Relaxed structures: BaZrO3

In BaZrO3, one O atom in 24 (6-fold site) was replaced by H, C or Br. All runs used one cell of 40 atoms, in which the atoms and the lattice relaxed.

H substituting for O (6-fold site) in BaZrO3 (I4/mcm), 1 in 24, relaxed in r2SCAN:
{"group": "I422", "cell": {"a": 8.41, "c": 16.855}, "sites": [["Ba", "8g", 0.2467, 0.2467, 0], ["Ba", "8j", 0.25, 0.25, 0.25], ["H", "2b", 0, 0, 0.5], ["O", "2a", 0, 0, 0], ["O", "4c", 0, 0.5, 0], ["O", "4d", 0, 0.5, 0.25], ["O", "4e", 0, 0, 0.2508], ["O", "16k", 0.0004, 0.2498, 0.8743], ["O", "16k", 0.0004, 0.2477, 0.3787], ["Zr", "4e", 0, 0, 0.1243], ["Zr", "4e", 0, 0, 0.3699], ["Zr", "8f", 0, 0.5, 0.1244]]}

H substituting for O (6-fold site) in BaZrO3 (I4/mcm), 1 in 24, relaxed in PBEsol:
{"group": "I422", "cell": {"a": 8.359, "c": 16.746}, "sites": [["Ba", "8g", 0.2468, 0.2468, 0], ["Ba", "8j", 0.25, 0.25, 0.25], ["H", "2b", 0, 0, 0.5], ["O", "2a", 0, 0, 0], ["O", "4c", 0, 0.5, 0], ["O", "4d", 0, 0.5, 0.25], ["O", "4e", 0, 0, 0.2509], ["O", "16k", 0.001, 0.2477, 0.3793], ["O", "16k", 0.001, 0.2499, 0.874], ["Zr", "4e", 0, 0, 0.1244], ["Zr", "4e", 0, 0, 0.3703], ["Zr", "8f", 0, 0.5, 0.1243]]}

H substituting for O (6-fold site) in BaZrO3 (I4/mcm), 1 in 24, relaxed in r2SCAN+rVV10:
{"group": "I422", "cell": {"a": 8.387, "c": 16.799}, "sites": [["Ba", "8g", 0.2466, 0.2466, 0], ["Ba", "8j", 0.25, 0.25, 0.25], ["H", "2b", 0, 0, 0.5], ["O", "2a", 0, 0, 0], ["O", "4c", 0, 0.5, 0], ["O", "4d", 0, 0.5, 0.25], ["O", "4e", 0, 0, 0.2509], ["O", "16k", 0.0005, 0.2498, 0.8742], ["O", "16k", 0.0005, 0.2477, 0.3789], ["Zr", "4e", 0, 0, 0.1244], ["Zr", "4e", 0, 0, 0.3702], ["Zr", "8f", 0, 0.5, 0.1244]]}

C substituting for O (6-fold site) in BaZrO3 (I4/mcm), 1 in 24, spin-polarized, relaxed in r2SCAN:
{"group": "I422", "cell": {"a": 8.393, "c": 17.091}, "sites": [["Ba", "8g", 0.2491, 0.2491, 0], ["Ba", "8j", 0.2494, 0.2506, 0.75], ["C", "2b", 0, 0, 0.5], ["O", "2a", 0, 0, 0], ["O", "4c", 0, 0.5, 0], ["O", "4d", 0, 0.5, 0.25], ["O", "4e", 0, 0, 0.2447], ["O", "16k", 0.0143, 0.2501, 0.3715], ["O", "16k", 0.0144, 0.2504, 0.8767], ["Zr", "4e", 0, 0, 0.123], ["Zr", "4e", 0, 0, 0.3671], ["Zr", "8f", 0, 0.5, 0.1253]]}

C substituting for O (6-fold site) in BaZrO3 (I4/mcm), 1 in 24, spin-polarized, relaxed in PBEsol:
{"group": "I422", "cell": {"a": 8.325, "c": 17.013}, "sites": [["Ba", "8g", 0.2498, 0.2498, 0], ["Ba", "8j", 0.2489, 0.2511, 0.75], ["C", "2b", 0, 0, 0.5], ["O", "2a", 0, 0, 0], ["O", "4c", 0, 0.5, 0], ["O", "4d", 0, 0.5, 0.25], ["O", "4e", 0, 0, 0.2448], ["O", "16k", 0.0267, 0.25, 0.3719], ["O", "16k", 0.0271, 0.2504, 0.8766], ["Zr", "4e", 0, 0, 0.1229], ["Zr", "4e", 0, 0, 0.3674], ["Zr", "8f", 0, 0.5, 0.1252]]}

C substituting for O (6-fold site) in BaZrO3 (I4/mcm), 1 in 24, spin-polarized, relaxed in r2SCAN+rVV10:
{"group": "I422", "cell": {"a": 8.367, "c": 17.047}, "sites": [["Ba", "8g", 0.2492, 0.2492, 0], ["Ba", "8j", 0.2493, 0.2507, 0.75], ["C", "2b", 0, 0, 0.5], ["O", "2a", 0, 0, 0], ["O", "4c", 0, 0.5, 0], ["O", "4d", 0, 0.5, 0.25], ["O", "4e", 0, 0, 0.2447], ["O", "16k", 0.0168, 0.2501, 0.3716], ["O", "16k", 0.0169, 0.2504, 0.8767], ["Zr", "4e", 0, 0, 0.123], ["Zr", "4e", 0, 0, 0.3671], ["Zr", "8f", 0, 0.5, 0.1252]]}

Br substituting for O (6-fold site) in BaZrO3 (I4/mcm), 1 in 24, relaxed in r2SCAN:
{"group": "I422", "cell": {"a": 8.41, "c": 17.466}, "sites": [["Ba", "8g", 0.2369, 0.2369, 0], ["Ba", "8j", 0.25, 0.25, 0.25], ["Br", "2b", 0, 0, 0.5], ["O", "2a", 0, 0, 0], ["O", "4c", 0, 0.5, 0], ["O", "4d", 0, 0.5, 0.25], ["O", "4e", 0, 0, 0.24], ["O", "16k", 0.0001, 0.249, 0.6349], ["O", "16k", 0.0001, 0.2498, 0.1207], ["Zr", "4e", 0, 0, 0.1213], ["Zr", "4e", 0, 0, 0.3529], ["Zr", "8f", 0, 0.5, 0.1262]]}

Br substituting for O (6-fold site) in BaZrO3 (I4/mcm), 1 in 24, relaxed in PBEsol:
{"group": "I422", "cell": {"a": 8.358, "c": 17.353}, "sites": [["Ba", "8g", 0.2367, 0.2367, 0], ["Ba", "8j", 0.25, 0.25, 0.25], ["Br", "2b", 0, 0, 0.5], ["O", "2a", 0, 0, 0], ["O", "4c", 0, 0.5, 0], ["O", "4d", 0, 0.5, 0.25], ["O", "4e", 0, 0, 0.2397], ["O", "16k", 0.0001, 0.2499, 0.1201], ["O", "16k", 0.0001, 0.249, 0.6351], ["Zr", "4e", 0, 0, 0.121], ["Zr", "4e", 0, 0, 0.3529], ["Zr", "8f", 0, 0.5, 0.126]]}

Br substituting for O (6-fold site) in BaZrO3 (I4/mcm), 1 in 24, relaxed in r2SCAN+rVV10:
{"group": "I4/mmm", "cell": {"a": 8.387, "c": 17.405}, "sites": [["Ba", "8f", 0.25, 0.25, 0.25], ["Ba", "8h", 0.2372, 0.2372, 0], ["Br", "2b", 0, 0, 0.5], ["O", "2a", 0, 0, 0], ["O", "4c", 0, 0.5, 0], ["O", "4d", 0, 0.5, 0.25], ["O", "4e", 0, 0, 0.24], ["O", "16n", 0, 0.249, 0.3654], ["O", "16n", 0, 0.2498, 0.1208], ["Zr", "4e", 0, 0, 0.1213], ["Zr", "4e", 0, 0, 0.353], ["Zr", "8g", 0, 0.5, 0.1261]]}
